Relaxed structures: LiFeSe2

The crystal structure of LiFeSe2 was changed from I41/amd to R-3m or P63mc. The composition was held, and the atoms and the lattice relaxed within each structure's symmetry.

LiFeSe2 (R-3m), spin-polarized, relaxed in PBEsol (VASP):
{"group": "R-3m", "cell": {"a": 3.544, "c": 18.112}, "sites": [["Fe", "3b", 0, 0, 0.5], ["Li", "3a", 0, 0, 0], ["Se", "6c", 0, 0, 0.2358]]}
